Relaxed structures: SrNi2Ge

Superlattices of SrNi2Ge and SrPt2Ge were built with (11-20) interfaces. Each has n planes of Ni and then n of Pt, and n was varied. Indices refer to the conventional cell of the ordered crystal (R-3m). Each stands free: its atoms and lattice relaxed, so the two kinds of layer share one in-plane lattice. The two pure crystals are given unstrained, in the same structure.

SrNi2Ge (R-3m), relaxed in PBEsol (GPAW):
{"group": "R-3m", "cell": {"a": 4.081, "c": 15.578}, "sites": [["Ge", "3b", 0, 0, 0.5], ["Ni", "6c", 0, 0, 0.1887], ["Sr", "3a", 0, 0, 0]]}

SrNiPtGe (P2/m), 1 + 1 superlattice, relaxed in PBEsol (GPAW):
{"group": "P2/m", "cell": {"a": 5.785, "b": 4.195, "c": 7.273, "beta": 112.03}, "sites": [["Ge", "1c", 0, 0, 0.5], ["Ge", "1e", 0.5, 0.5, 0], ["Ni", "2n", 0.1168, 0.5, 0.6806], ["Pt", "2m", 0.3901, 0, 0.7964], ["Sr", "1a", 0, 0, 0], ["Sr", "1h", 0.5, 0.5, 0.5]]}

SrNiPtGe (P2/c), 2 + 2 superlattice, relaxed in PBEsol (GPAW):
{"group": "P2/c", "cell": {"a": 5.81, "b": 8.425, "c": 7.329, "beta": 114.5}, "sites": [["Ge", "2f", 0.5, 0.1143, 0.25], ["Ge", "2f", 0.5, 0.3644, 0.75], ["Ni", "4g", 0.4418, 0.1206, 0.5649], ["Pt", "4g", 0.3987, 0.3695, 0.0487], ["Sr", "2e", 0, 0.1245, 0.75], ["Sr", "2e", 0, 0.3792, 0.25]]}

SrPt2Ge (R-3m), relaxed in PBEsol (GPAW):
{"group": "R-3m", "cell": {"a": 4.336, "c": 15.973}, "sites": [["Ge", "3b", 0, 0, 0.5], ["Pt", "6c", 0, 0, 0.1998], ["Sr", "3a", 0, 0, 0]]}
